Relaxed structures: BaSr3O4

In BaSr3O4, every Sr atom was replaced by Mg, Ca, Cd or Pb. Each began in the structure of BaSr3O4, and the atoms and the lattice relaxed within its symmetry.

BaSr3O4 (Cmmm), relaxed in r2SCAN (VASP):
{"group": "Cmmm", "cell": {"a": 7.459, "b": 10.534, "c": 3.72}, "sites": [["Ba", "2a", 0, 0, 0], ["O", "4h", 0.2394, 0.5, 0.5], ["O", "4i", 0, 0.2548, 0], ["Sr", "2b", 0, 0.5, 0], ["Sr", "4f", 0.25, 0.25, 0.5]]}

BaSr3O4 (Cmmm), relaxed in PBEsol (Quantum ESPRESSO):
{"group": "Cmmm", "cell": {"a": 7.402, "b": 10.454, "c": 3.692}, "sites": [["Ba", "2a", 0, 0, 0], ["O", "4h", 0.2384, 0.5, 0.5], ["O", "4i", 0, 0.2553, 0], ["Sr", "2b", 0, 0.5, 0], ["Sr", "4f", 0.25, 0.25, 0.5]]}

BaSr3O4 (Cmmm), relaxed in mBEEF (VASP):
{"group": "Cmmm", "cell": {"a": 7.487, "b": 10.576, "c": 3.737}, "sites": [["Ba", "2a", 0, 0, 0], ["O", "4h", 0.2402, 0.5, 0.5], ["O", "4i", 0, 0.2544, 0], ["Sr", "2b", 0, 0.5, 0], ["Sr", "4f", 0.25, 0.25, 0.5]]}

BaSr3O4 (Cmmm), relaxed in vdW-DF2 (SIESTA):
{"group": "Cmmm", "cell": {"a": 7.625, "b": 10.768, "c": 3.807}, "sites": [["Ba", "2a", 0, 0, 0], ["O", "4h", 0.2393, 0.5, 0.5], ["O", "4i", 0, 0.2549, 0], ["Sr", "2b", 0, 0.5, 0], ["Sr", "4f", 0.25, 0.25, 0.5]]}

BaMg3O4 (Cmmm), unstable to distortion according to a learned potential, relaxed in PBEsol (Quantum ESPRESSO):
{"group": "Cmmm", "cell": {"a": 6.62, "b": 9.284, "c": 3.235}, "sites": [["Ba", "2a", 0, 0, 0], ["Mg", "2b", 0, 0.5, 0], ["Mg", "4f", 0.25, 0.25, 0.5], ["O", "4h", 0.2085, 0.5, 0.5], ["O", "4i", 0, 0.2694, 0]]}

BaMg3O4 (Cmmm), unstable to distortion according to a learned potential, relaxed in mBEEF (VASP):
{"group": "Cmmm", "cell": {"a": 6.598, "b": 9.259, "c": 3.219}, "sites": [["Ba", "2a", 0, 0, 0], ["Mg", "2b", 0, 0.5, 0], ["Mg", "4f", 0.25, 0.25, 0.5], ["O", "4h", 0.2088, 0.5, 0.5], ["O", "4i", 0, 0.2688, 0]]}

BaMg3O4 (Cmmm), unstable to distortion according to a learned potential, relaxed in vdW-DF2 (SIESTA):
{"group": "Cmmm", "cell": {"a": 6.797, "b": 9.531, "c": 3.344}, "sites": [["Ba", "2a", 0, 0, 0], ["Mg", "2b", 0, 0.5, 0], ["Mg", "4f", 0.25, 0.25, 0.5], ["O", "4h", 0.21, 0.5, 0.5], ["O", "4i", 0, 0.2692, 0]]}

BaCa3O4 (Cmmm), relaxed in r2SCAN (VASP):
{"group": "Cmmm", "cell": {"a": 7.12, "b": 10.032, "c": 3.528}, "sites": [["Ba", "2a", 0, 0, 0], ["Ca", "2b", 0, 0.5, 0], ["Ca", "4f", 0.25, 0.25, 0.5], ["O", "4h", 0.2282, 0.5, 0.5], ["O", "4i", 0, 0.2595, 0]]}

BaCa3O4 (Cmmm), relaxed in PBEsol (Quantum ESPRESSO):
{"group": "Cmmm", "cell": {"a": 7.072, "b": 9.966, "c": 3.505}, "sites": [["Ba", "2a", 0, 0, 0], ["Ca", "2b", 0, 0.5, 0], ["Ca", "4f", 0.25, 0.25, 0.5], ["O", "4h", 0.2271, 0.5, 0.5], ["O", "4i", 0, 0.2601, 0]]}

BaCa3O4 (Cmmm), relaxed in mBEEF (VASP):
{"group": "Cmmm", "cell": {"a": 7.154, "b": 10.099, "c": 3.55}, "sites": [["Ba", "2a", 0, 0, 0], ["Ca", "2b", 0, 0.5, 0], ["Ca", "4f", 0.25, 0.25, 0.5], ["O", "4h", 0.2302, 0.5, 0.5], ["O", "4i", 0, 0.2587, 0]]}

BaCa3O4 (Cmmm), relaxed in vdW-DF2 (SIESTA):
{"group": "Cmmm", "cell": {"a": 7.268, "b": 10.249, "c": 3.614}, "sites": [["Ba", "2a", 0, 0, 0], ["Ca", "2b", 0, 0.5, 0], ["Ca", "4f", 0.25, 0.25, 0.5], ["O", "4h", 0.2283, 0.5, 0.5], ["O", "4i", 0, 0.2599, 0]]}

BaCd3O4 (Cmmm), unstable to distortion according to a learned potential, relaxed in r2SCAN (VASP):
{"group": "Cmmm", "cell": {"a": 6.945, "b": 9.84, "c": 3.501}, "sites": [["Ba", "2a", 0, 0, 0], ["Cd", "2b", 0, 0.5, 0], ["Cd", "4f", 0.25, 0.25, 0.5], ["O", "4h", 0.2257, 0.5, 0.5], ["O", "4i", 0, 0.2621, 0]]}

BaCd3O4 (Cmmm), unstable to distortion according to a learned potential, relaxed in PBEsol (Quantum ESPRESSO):
{"group": "Cmmm", "cell": {"a": 6.899, "b": 9.802, "c": 3.496}, "sites": [["Ba", "2a", 0, 0, 0], ["Cd", "2b", 0, 0.5, 0], ["Cd", "4f", 0.25, 0.25, 0.5], ["O", "4h", 0.2249, 0.5, 0.5], ["O", "4i", 0, 0.2628, 0]]}

BaCd3O4 (Cmmm), unstable to distortion according to a learned potential, relaxed in mBEEF (VASP):
{"group": "Cmmm", "cell": {"a": 6.997, "b": 9.884, "c": 3.52}, "sites": [["Ba", "2a", 0, 0, 0], ["Cd", "2b", 0, 0.5, 0], ["Cd", "4f", 0.25, 0.25, 0.5], ["O", "4h", 0.2273, 0.5, 0.5], ["O", "4i", 0, 0.2616, 0]]}

BaCd3O4 (Cmmm), unstable to distortion according to a learned potential, relaxed in vdW-DF2 (SIESTA):
{"group": "Cmmm", "cell": {"a": 7.181, "b": 10.159, "c": 3.634}, "sites": [["Ba", "2a", 0, 0, 0], ["Cd", "2b", 0, 0.5, 0], ["Cd", "4f", 0.25, 0.25, 0.5], ["O", "4h", 0.2279, 0.5, 0.5], ["O", "4i", 0, 0.2622, 0]]}

BaPb3O4 (Cmmm), unstable to distortion according to a learned potential, relaxed in PBEsol (Quantum ESPRESSO):
{"group": "Cmmm", "cell": {"a": 7.438, "b": 10.508, "c": 3.731}, "sites": [["Ba", "2a", 0, 0, 0], ["O", "4h", 0.2468, 0.5, 0.5], ["O", "4i", 0, 0.2509, 0], ["Pb", "2b", 0, 0.5, 0], ["Pb", "4f", 0.25, 0.25, 0.5]]}

BaPb3O4 (Cmmm), unstable to distortion according to a learned potential, relaxed in mBEEF (VASP):
{"group": "Cmmm", "cell": {"a": 7.513, "b": 10.616, "c": 3.767}, "sites": [["Ba", "2a", 0, 0, 0], ["O", "4h", 0.247, 0.5, 0.5], ["O", "4i", 0, 0.2509, 0], ["Pb", "2b", 0, 0.5, 0], ["Pb", "4f", 0.25, 0.25, 0.5]]}

BaPb3O4 (Cmmm), unstable to distortion according to a learned potential, relaxed in vdW-DF2 (SIESTA):
{"group": "Cmmm", "cell": {"a": 7.754, "b": 10.957, "c": 3.893}, "sites": [["Ba", "2a", 0, 0, 0], ["O", "4h", 0.2486, 0.5, 0.5], ["O", "4i", 0, 0.2504, 0], ["Pb", "2b", 0, 0.5, 0], ["Pb", "4f", 0.25, 0.25, 0.5]]}

BaCd3O4 (Cmmm), held on the lattice of BaSr3O4, relaxed in r2SCAN (VASP):
{"group": "Cmmm", "cell": {"a": 7.459, "b": 10.535, "c": 3.72}, "sites": [["Ba", "2a", 0, 0, 0], ["Cd", "2b", 0, 0.5, 0], ["Cd", "4f", 0.25, 0.25, 0.5], ["O", "4h", 0.2287, 0.5, 0.5], ["O", "4i", 0, 0.2612, 0]]}

BaCd3O4 (Cmmm), held on the lattice of BaSr3O4, relaxed in PBEsol (Quantum ESPRESSO):
{"group": "Cmmm", "cell": {"a": 7.401, "b": 10.454, "c": 3.692}, "sites": [["Ba", "2a", 0, 0, 0], ["Cd", "2b", 0, 0.5, 0], ["Cd", "4f", 0.25, 0.25, 0.5], ["O", "4h", 0.2284, 0.5, 0.5], ["O", "4i", 0, 0.262, 0]]}

BaCd3O4 (Cmmm), held on the lattice of BaSr3O4, relaxed in mBEEF (VASP):
{"group": "Cmmm", "cell": {"a": 7.487, "b": 10.576, "c": 3.737}, "sites": [["Ba", "2a", 0, 0, 0], ["Cd", "2b", 0, 0.5, 0], ["Cd", "4f", 0.25, 0.25, 0.5], ["O", "4h", 0.2306, 0.5, 0.5], ["O", "4i", 0, 0.2607, 0]]}

BaCd3O4 (Cmmm), held on the lattice of BaSr3O4, relaxed in vdW-DF2 (SIESTA):
{"group": "Cmmm", "cell": {"a": 7.625, "b": 10.768, "c": 3.806}, "sites": [["Ba", "2a", 0, 0, 0], ["Cd", "2b", 0, 0.5, 0], ["Cd", "4f", 0.25, 0.25, 0.5], ["O", "4h", 0.2312, 0.5, 0.5], ["O", "4i", 0, 0.2613, 0]]}
